Relaxed structures: AgAlSnSe4

In AgAlSnSe4, one Se atom in 20 was replaced by Cl, As or I. All runs used one cell of 35 atoms, in which the atoms and the lattice relaxed.

Cl substituting for Se in AgAlSnSe4 (I-4), 1 in 20, spin-polarized, relaxed in HSE06:
35
Lattice="-2.9674 -8.9805 -5.3923 3.0846 8.975 -5.447 9.1601 -3.0032 -5.5163" pbc="T T T"
Ag 9.232 -2.993 -16.293
Al 6.207 -2.991 -13.628
Se 4.63 -4.372 -12.452
Se 10.697 1.59 -12.454
Se 7.768 -1.593 -12.445
Ag 6.248 -5.947 -11.019
Sn 3.128 -2.982 -10.923
Sn 9.211 2.991 -10.937
Ag 6.342 -0.276 -10.698
Se 4.722 -7.547 -9.51
Se 1.784 -4.513 -9.39
Se 7.736 -4.424 -9.405
Se 4.445 -1.457 -9.36
Se 7.727 1.561 -9.415
Se 10.611 4.441 -9.382
Se 1.474 1.544 -9.113
Al 3.333 -6.01 -8.335
Al 9.158 0.025 -8.224
Al 2.987 0.002 -8.095
Cl 2.018 -7.307 -7.176
Se 7.619 -1.433 -7.073
Se -1.392 -4.574 -6.955
Se 4.683 -4.537 -7.009
Se 4.612 1.407 -7.005
Se 4.588 7.466 -6.96
Se 1.54 -1.486 -6.888
Sn 6.141 -0.02 -5.543
Ag 3.07 2.96 -5.455
Ag 3.058 -3.127 -5.38
Sn 0.077 -0.025 -5.4
Sn -0.084 -6.091 -5.297
Se 4.7 -1.46 -4.002
Se 1.452 1.506 -3.891
Se 1.388 -4.511 -3.83
Al -0.013 -2.959 -2.691

Cl substituting for Se in AgAlSnSe4 (I-4), 1 in 20, spin-polarized, relaxed in PBEsol:
35
Lattice="-2.9013 -8.7183 -5.3955 3.0037 8.7177 -5.4514 8.8715 -2.8937 -5.5099" pbc="T T T"
Ag 8.941 -2.873 -16.309
Al 5.998 -2.901 -13.624
Se 7.535 -1.434 -12.473
Se 10.324 1.465 -12.496
Ag 6.057 -5.797 -11
Sn 3.011 -2.895 -10.933
Sn 8.929 2.934 -10.935
Ag 6.146 -0.231 -10.701
Se 4.637 -7.348 -9.451
Se 7.379 -4.247 -9.37
Se 7.378 1.594 -9.375
Se 10.4 4.304 -9.357
Se 1.599 -4.336 -9.346
Se 4.374 -1.435 -9.329
Se 4.432 4.301 -9.279
Se 1.317 1.546 -9.101
Al 3.225 -5.782 -8.326
Al 8.863 0.068 -8.221
Al 2.867 0.019 -8.103
Cl 1.953 -7.128 -7.136
Se 7.355 -1.453 -7.092
Se 7.357 4.364 -7.079
Se -1.303 -4.354 -7.017
Se 4.572 -4.263 -7.039
Se 4.49 1.469 -7.046
Se 4.478 7.337 -7.011
Se 1.445 -1.538 -6.937
Sn 5.933 -0.008 -5.522
Ag 2.977 2.879 -5.459
Ag 2.963 -3.012 -5.384
Sn 0.064 -0.03 -5.4
Sn -0.077 -5.96 -5.339
Se 4.444 -1.386 -3.947
Se 1.489 1.447 -3.863
Al -0.026 -2.888 -2.709

Cl substituting for Se in AgAlSnSe4 (I-4), 1 in 20, spin-polarized, relaxed in r2SCAN:
35
Lattice="-2.9521 -8.9183 -5.4026 3.0758 8.9111 -5.4585 9.0921 -2.9712 -5.5341" pbc="T T T"
Ag 9.175 -2.963 -16.339
Al 6.164 -2.961 -13.656
Se 4.602 -4.365 -12.484
Se 7.709 -1.541 -12.476
Se 10.623 1.566 -12.489
Ag 6.223 -5.91 -11.055
Sn 9.156 2.985 -10.959
Sn 3.107 -2.963 -10.946
Ag 6.28 -0.242 -10.73
Se 4.713 -7.488 -9.53
Se 1.743 -4.475 -9.396
Se 7.648 -4.377 -9.424
Se 4.429 -1.439 -9.375
Se 7.652 1.572 -9.428
Se 10.572 4.421 -9.397
Se 1.438 1.545 -9.128
Al 3.314 -5.959 -8.354
Al 9.097 0.039 -8.246
Al 2.958 0.007 -8.11
Cl 2.022 -7.289 -7.198
Se 7.564 -1.433 -7.101
Se -1.355 -4.534 -6.981
Se 4.652 -4.468 -7.036
Se 4.583 1.426 -7.032
Se 4.567 7.433 -6.99
Se 1.524 -1.499 -6.908
Sn 6.097 -0.014 -5.555
Ag 3.055 2.934 -5.464
Ag 3.037 -3.113 -5.389
Sn 0.076 -0.024 -5.408
Sn -0.072 -6.078 -5.315
Se 4.635 -1.441 -4.007
Se 1.47 1.493 -3.888
Se 1.393 -4.486 -3.839
Al -0.021 -2.941 -2.702

As substituting for Se in AgAlSnSe4 (I-4), 1 in 20, spin-polarized, relaxed in HSE06:
35
Lattice="-2.9645 -9.0131 -5.3495 3.0196 9.0307 -5.4085 9.0473 -3.013 -5.4192" pbc="T T T"
Ag 9.09 -2.985 -16.16
Al 6.083 -2.977 -13.476
Se 4.534 -4.399 -12.316
Se 7.648 -1.577 -12.303
Se 10.523 1.597 -12.344
Ag 6.092 -5.986 -10.824
Sn 3.045 -2.995 -10.791
Sn 9.055 3.017 -10.822
Ag 6.073 -0.139 -10.717
Se 4.526 -7.517 -9.292
Se 1.615 -4.459 -9.273
Se 7.63 -4.446 -9.269
Se 7.612 1.54 -9.31
Se 10.469 4.486 -9.291
Se 4.44 -1.573 -9.2
Se 1.594 1.582 -9.223
Al 3.062 -5.993 -8.133
Al 3.011 0.018 -8.086
Al 9.046 0.012 -8.112
Se 7.506 -1.427 -6.953
Se -1.421 -4.578 -6.885
Se 4.581 -4.563 -6.916
Se 1.511 -1.432 -6.887
Se 4.571 1.44 -6.939
Se 4.551 7.478 -6.932
As 1.682 -7.513 -6.775
Sn 0.049 -6.053 -5.39
Ag 3.037 -3.026 -5.354
Sn 0.053 -0.011 -5.365
Sn 6.053 0.015 -5.432
Ag 3.008 2.999 -5.429
Se 4.621 -1.428 -3.883
Se 1.42 -4.527 -3.847
Se 1.457 1.496 -3.849
Al -0.003 -2.993 -2.689

As substituting for Se in AgAlSnSe4 (I-4), 1 in 20, spin-polarized, relaxed in PBEsol:
35
Lattice="-2.8739 -8.742 -5.3631 2.9379 8.7542 -5.4197 8.7579 -2.9126 -5.4421" pbc="T T T"
Al 5.9 -2.88 -13.508
Se 7.442 -1.413 -12.369
Se 10.159 1.45 -12.416
Sn 8.784 2.944 -10.856
Ag 5.913 -5.806 -10.841
Sn 2.952 -2.916 -10.81
Ag 0.072 0.027 -10.767
Ag 5.892 -0.102 -10.744
Se 4.481 -7.317 -9.275
Se 7.289 -4.266 -9.255
Se 7.278 1.556 -9.296
Se 10.253 4.337 -9.288
Se 1.466 -4.289 -9.243
Se 4.391 -1.539 -9.197
Se 1.462 1.593 -9.223
Al 2.924 -5.857 -8.123
Al 2.908 0.036 -8.108
Al 8.77 0.034 -8.127
Se 4.442 -4.336 -6.981
Se 7.247 -1.469 -7.01
Se 4.464 1.505 -6.995
Se 7.25 4.378 -7.013
Se 4.449 7.335 -6.986
As 1.512 -7.488 -6.934
Se -1.325 -4.342 -6.926
Se 1.431 -1.474 -6.938
Sn 0.093 -5.916 -5.441
Ag 2.941 -2.932 -5.38
Sn 0.062 -0.004 -5.359
Sn 5.871 0.025 -5.449
Ag 2.927 2.913 -5.438
Se 4.372 -1.345 -3.871
Se 1.477 -4.428 -3.836
Se 1.534 1.43 -3.804
Al -0.004 -2.918 -2.702

As substituting for Se in AgAlSnSe4 (I-4), 1 in 20, spin-polarized, relaxed in r2SCAN:
35
Lattice="-2.9476 -8.9619 -5.3603 3.0064 8.9737 -5.4121 8.9888 -2.9928 -5.4314" pbc="T T T"
Ag 9.046 -2.97 -16.187
Al 6.049 -2.96 -13.495
Se 10.456 1.562 -12.367
Se 4.51 -4.4 -12.339
Se 7.601 -1.541 -12.325
Ag 6.059 -5.959 -10.839
Sn 3.027 -2.986 -10.805
Sn 9.007 3.006 -10.838
Ag 6.032 -0.112 -10.731
Se 4.519 -7.479 -9.299
Se 1.584 -4.436 -9.273
Se 7.556 -4.417 -9.277
Se 7.544 1.544 -9.314
Se 10.434 4.462 -9.296
Se 4.43 -1.559 -9.212
Se 1.565 1.582 -9.23
Al 3.033 -5.976 -8.134
Al 2.987 0.022 -8.097
Al 8.994 0.016 -8.123
Se 7.46 -1.438 -6.973
Se 4.548 1.454 -6.959
Se -1.403 -4.531 -6.904
Se 4.548 -4.517 -6.94
Se 1.498 -1.445 -6.903
Se 4.529 7.448 -6.949
As 1.636 -7.525 -6.831
Sn 0.065 -6.033 -5.411
Ag 3.018 -3.015 -5.367
Sn 0.055 -0.011 -5.367
Sn 6.018 0.015 -5.441
Ag 2.998 2.977 -5.436
Se 4.566 -1.42 -3.89
Se 1.433 -4.506 -3.849
Se 1.477 1.486 -3.842
Al -0.004 -2.981 -2.696

I substituting for Se in AgAlSnSe4 (I-4), 1 in 20, spin-polarized, relaxed in HSE06:
35
Lattice="-2.9448 -9.0466 -5.4134 3.074 9.033 -5.4611 9.2031 -3.0568 -5.5458" pbc="T T T"
Ag 9.289 -3.03 -16.327
Al 6.274 -3.064 -13.692
Se 4.671 -4.4 -12.493
Se 7.796 -1.654 -12.48
Se 10.761 1.606 -12.495
Ag 6.306 -5.988 -11.082
Sn 3.182 -2.982 -10.968
Sn 9.248 2.972 -10.971
Ag 6.357 -0.285 -10.752
Se 4.792 -7.628 -9.575
Se 1.845 -4.563 -9.471
Se 7.771 1.533 -9.451
Se 7.796 -4.476 -9.44
Se 4.485 -1.502 -9.351
Se 10.653 4.427 -9.421
Se 1.491 1.528 -9.093
Al 3.42 -6.045 -8.453
Al 9.214 0.012 -8.261
Al 3.013 -0.023 -8.115
I 1.768 -7.649 -7.243
Se 7.69 -1.461 -7.108
Se -1.387 -4.583 -6.97
Se 4.7 -4.621 -7.023
Se 4.64 1.381 -7.02
Se 1.551 -1.496 -6.899
Se 4.603 7.558 -6.945
Sn 6.194 -0.056 -5.592
Ag 3.083 2.973 -5.507
Ag 3.026 -3.202 -5.434
Sn 0.081 -0.022 -5.422
Sn -0.087 -6.065 -5.241
Se 4.773 -1.58 -4.114
Se 1.442 1.545 -3.935
Se 1.418 -4.495 -3.769
Al 0.018 -2.924 -2.67

I substituting for Se in AgAlSnSe4 (I-4), 1 in 20, spin-polarized, relaxed in PBEsol:
35
Lattice="-2.8817 -8.7923 -5.4197 2.9735 8.7856 -5.4596 8.9031 -2.9577 -5.5187" pbc="T T T"
Ag 8.973 -2.913 -16.335
Al 6.04 -2.991 -13.672
Se 4.473 -4.397 -12.495
Se 7.536 -1.513 -12.492
Se 10.373 1.475 -12.515
Ag 6.074 -5.847 -11.018
Sn 3.047 -2.898 -10.967
Sn 8.934 2.906 -10.954
Ag 6.134 -0.258 -10.739
Se 4.683 -7.445 -9.476
Se 1.638 -4.39 -9.416
Se 7.431 -4.322 -9.382
Se 7.385 1.557 -9.399
Se 10.415 4.294 -9.394
Se 4.415 -1.511 -9.3
Se 4.446 4.38 -9.214
Se 1.343 1.509 -9.085
Al 3.285 -5.821 -8.428
Al 8.889 0.05 -8.249
Al 2.903 -0.02 -8.118
I 1.647 -7.469 -7.194
Se -1.338 -4.331 -7.06
Se 7.413 -1.488 -7.104
Se 4.579 -4.36 -7.041
Se 1.448 -1.552 -6.952
Se 4.507 1.439 -7.041
Se 4.49 7.445 -6.992
Sn 5.975 -0.048 -5.548
Ag 2.981 2.898 -5.501
Ag 2.926 -3.091 -5.442
Sn 0.056 -0.03 -5.427
Sn -0.123 -5.86 -5.276
Se 4.507 -1.519 -4.037
Se 1.464 1.486 -3.909
Al 0.019 -2.851 -2.68

I substituting for Se in AgAlSnSe4 (I-4), 1 in 20, spin-polarized, relaxed in r2SCAN:
35
Lattice="-2.9296 -8.992 -5.4218 3.0625 8.9778 -5.471 9.144 -3.0317 -5.5592" pbc="T T T"
Ag 9.245 -3 -16.368
Al 6.234 -3.043 -13.72
Se 4.649 -4.397 -12.518
Se 7.738 -1.614 -12.505
Se 10.696 1.585 -12.523
Ag 6.282 -5.958 -11.107
Sn 3.162 -2.963 -10.992
Sn 9.196 2.966 -10.991
Ag 6.329 -0.294 -10.737
Se 4.783 -7.576 -9.587
Se 1.805 -4.526 -9.48
Se 7.718 -4.439 -9.454
Se 7.7 1.547 -9.457
Se 4.468 -1.496 -9.353
Se 10.619 4.412 -9.44
Se 1.454 1.53 -9.095
Al 3.401 -5.993 -8.471
Al 9.16 0.027 -8.28
Al 2.985 -0.02 -8.125
I 1.766 -7.624 -7.247
Se 4.68 -4.557 -7.052
Se 7.648 -1.461 -7.131
Se -1.357 -4.537 -6.996
Se 4.614 1.395 -7.042
Se 4.587 7.538 -6.977
Se 1.537 -1.511 -6.914
Sn 6.157 -0.055 -5.602
Ag 3.002 -3.21 -5.453
Ag 3.07 2.95 -5.519
Sn 0.076 -0.023 -5.431
Sn -0.086 -6.041 -5.254
Se 4.714 -1.578 -4.131
Se 1.453 1.538 -3.94
Se 1.423 -4.473 -3.772
Al 0.013 -2.905 -2.678
